Cubic K3CrF6 from first principles

The starting structure is Materials Project mp-1111695.

VASP relaxed the atoms and the lattice in PBE+U, with PBE PAW potentials (F, K_sv, Cr_pv), a 520 eV cutoff, Gaussian smearing of 0.05 eV, U = 3.7 eV on Cr d and 5×5×5 k-points along the computed cell's own vectors. r2SCAN was run once at that geometry, with no U, from the same starting spins. Its potential for Cr has the 3p shell in the core. The spins are collinear and spin–orbit coupling is left out, so no moment has an orbital part. An atom's moment is the part within a sphere round it, so the atoms' moments needn't add up to the cell's. In a test, such moments on V to Ni lay typically 0.2 to 0.4 μB from measured ordered moments. In a test, a search of spin orders like the one below ended with antiparallel spins for three in four known antiferromagnets, and with parallel ones for seven in eight ferromagnets.

Computing times, on virtual CPUs of a shared server
Method | k-points | Work | Runs | Total CPU time
PBE+U (VASP) | 5×5×5 | 1 cell of 10 atoms, relaxed | 6 | 2.1 h
r2SCAN (VASP) | 5×5×5 | 1 cell of 10 atoms, fixed geometry | 1 | 12 min
A total includes any relaxation, mostly from another method's geometry, and further runs for band edges, spin states, other properties or references, whose cells and meshes can differ.

A machine-learned potential finds that the relaxed structure, once disturbed, distorts and gains about 24 meV per atom or more. The PBE+U formation energy is against the pure elements, each relaxed by the same method but with no U on Cr. It includes the fitted corrections of Wang et al. (2021) that the Materials Project uses: −0.462 eV for each F and −1.999 eV for each Cr. In a test on known compounds, such values lay typically 0.05 eV per atom from measured enthalpies, and over 0.18 in one case of ten. It doesn't show whether the crystal is stable against other compounds.

Property | Method and value
Net spin moment of the 10-atom cell | PBE+U gives 3.00 μB, r2SCAN gives 3.00 μB
Formation energy | PBE+U gives −3.100 eV/atom
Volume | PBE+U gives 17.66 Å³ per atom

In PBE+U the state given has parallel spins, and a gap at the computed k-points. Its spins started with sizes of 4 μB on Cr. The crystal was first relaxed from a start with parallel spins, and two other patterns of signs were then tried at that geometry. The first state is the one given. The nearest other had antiparallel spins that cancel, and lay within 1 meV per atom of Cr of it, above or below. So small a difference leaves the true order open. The relaxation kept the symmetry of the atoms and their starting spins. Any distortions of under 0.02 Å were then averaged out.

The crystal is cubic, Fm-3m (No. 225), with a = 8.906 Å. These and the sites are of the conventional cell, and the computed one has 10 atoms.

Element | Site | Position | Spin moment in PBE+U (μB) | Spin moment in r2SCAN (μB)
F | 24e | 0, 0, 0.2186 | 0.00 | 0.01
K | 8c | 1/4, 1/4, 1/4 | 0.00 | 0.00
K | 4b | 0, 0, 1/2 | 0.00 | 0.00
Cr | 4a | 0, 0, 0 | 2.91 | 2.86